Computed properties of Hf3Te2Se (R32)

This crystal was built from ZrTe (P-6m2) by replacing 33.3% of the Te by Se in an ordered pattern, then replacing Zr by Hf.

How was it computed?
The geometry is from r2SCAN (our DFT code, 500 eV cutoff) under symmetry constraints. Single-point runs followed with RPA@r2SCAN (VASP). Values from the hybrid HSE06 (our DFT code) and PBEsol (our DFT code) follow a separate relaxation.

Computing times, on virtual CPUs of a shared AMD EPYC server
Method | k-points | One run
r2SCAN (our DFT code) | 7×7×7 | 85 s on 1 CPU
r2SCAN (VASP) | 7×7×7 | not given
PBEsol (our DFT code) | 7×7×7 | 41 s on 1 CPU
r2SCAN+SOC (our DFT code) | 7×7×7 | 2.1 min on 2 CPUs
HSE06 (our DFT code) | 7×7×7 | 1.8 min on 8 CPUs
HISS (our DFT code) | 7×7×7 | 79 s on 8 CPUs
RPA@r2SCAN (VASP) | n/a | not given
One run is the wall time to compute the 6-atom cell from scratch, at fixed geometry with those k-points, plus any analysis of its bands, orbitals and charges, which differs between methods. The RPA's time for a cell covers about twenty starts of its program, on the primitive cell and several k-meshes, which count as one run.

The RPA's numerical error is about 5 meV per atom in a crystal with a clear gap and 15 in one without, or at times three times that, so it doesn't resolve smaller differences.

Where are the atoms?
The crystal is trigonal (R32). Its primitive cell in POSCAR format:
Hf3Te2Se
1.0
3.678 0 3.7765
-1.839 3.1852 3.7765
-1.839 -3.1852 3.7765
Hf Se Te
3 1 2
Direct
0.0135 0 0.9865
0.3199 0.3468 0.3333
0.6667 0.6532 0.6801
0.1667 0.5 0.8333
0.5047 0.8381 0.1714
0.8286 0.1619 0.4953

Hf has 2 Se at 2.81 and 4 Te at 2.85 to 2.87 Å.

What is known of its stability?
At 0 K, r2SCAN finds no imaginary vibration at the zone centre.

What does the calculation predict?
Formation energy (eV/atom): r2SCAN gives −0.907, HSE06 gives −0.960, PBEsol gives −0.879, RPA@r2SCAN gives −0.893
Volume per atom (Å³): r2SCAN gives 22.12, HSE06 gives 21.92, PBEsol gives 21.42
Bulk modulus (GPa): HSE06 gives 117, PBEsol gives 118
Shear modulus (GPa): HSE06 gives 68, PBEsol gives 68
Debye temperature from elasticity (K): HSE06 gives 294, PBEsol gives 293
Highest TO phonon at Γ (cm⁻¹): r2SCAN gives 198, HSE06 gives 203, PBEsol gives 204

It has no band gap in r2SCAN. It has none in HSE06 or HISS either.